Relaxed structures: Ga2B2N3As

In Ga2B2N3As, every Ga atom was replaced by Al or In. Each began in the structure of Ga2B2N3As, and the atoms and the lattice relaxed within its symmetry.

Al2B2N3As (R3m), unstable to distortion according to a learned potential, relaxed in r2SCAN (VASP):
{"group": "R3m", "cell": {"a": 3.063, "c": 30.26}, "sites": [["Al", "3a", 0, 0, 0.2591], ["Al", "3a", 0, 0, 0.5088], ["As", "3a", 0, 0, 0.4278], ["B", "3a", 0, 0, 0.7325], ["B", "3a", 0, 0, 0.9968], ["N", "3a", 0, 0, 0.197], ["N", "3a", 0, 0, 0.6813], ["N", "3a", 0, 0, 0.9468]]}

Al2B2N3As (R3m), unstable to distortion according to a learned potential, relaxed in PBEsol (VASP):
{"group": "R3m", "cell": {"a": 3.054, "c": 30.376}, "sites": [["Al", "3a", 0, 0, 0.4912], ["Al", "3a", 0, 0, 0.7409], ["As", "3a", 0, 0, 0.5722], ["B", "3a", 0, 0, 0.0031], ["B", "3a", 0, 0, 0.2682], ["N", "3a", 0, 0, 0.0528], ["N", "3a", 0, 0, 0.3189], ["N", "3a", 0, 0, 0.8028]]}

In2B2N3As (R3m), unstable to distortion according to a learned potential, relaxed in PBEsol (VASP):
{"group": "R3m", "cell": {"a": 3.293, "c": 32.599}, "sites": [["As", "3a", 0, 0, 0.5786], ["B", "3a", 0, 0, 0.0002], ["B", "3a", 0, 0, 0.2695], ["In", "3a", 0, 0, 0.4987], ["In", "3a", 0, 0, 0.7391], ["N", "3a", 0, 0, 0.0446], ["N", "3a", 0, 0, 0.3162], ["N", "3a", 0, 0, 0.8032]]}

Al2B2N3As (R3m), held on the lattice of Ga2B2N3As, relaxed in r2SCAN (VASP):
{"group": "R3m", "cell": {"a": 3.121, "c": 30.518}, "sites": [["Al", "3a", 0, 0, 0.2594], ["Al", "3a", 0, 0, 0.5089], ["As", "3a", 0, 0, 0.4273], ["B", "3a", 0, 0, 0.7327], ["B", "3a", 0, 0, 0.9966], ["N", "3a", 0, 0, 0.1971], ["N", "3a", 0, 0, 0.6814], ["N", "3a", 0, 0, 0.9467]]}

Al2B2N3As (R3m), held on the lattice of Ga2B2N3As, relaxed in PBEsol (VASP):
{"group": "R3m", "cell": {"a": 3.107, "c": 30.517}, "sites": [["Al", "3a", 0, 0, 0.491], ["Al", "3a", 0, 0, 0.7406], ["As", "3a", 0, 0, 0.5726], ["B", "3a", 0, 0, 0.0033], ["B", "3a", 0, 0, 0.2681], ["N", "3a", 0, 0, 0.0529], ["N", "3a", 0, 0, 0.3188], ["N", "3a", 0, 0, 0.8028]]}
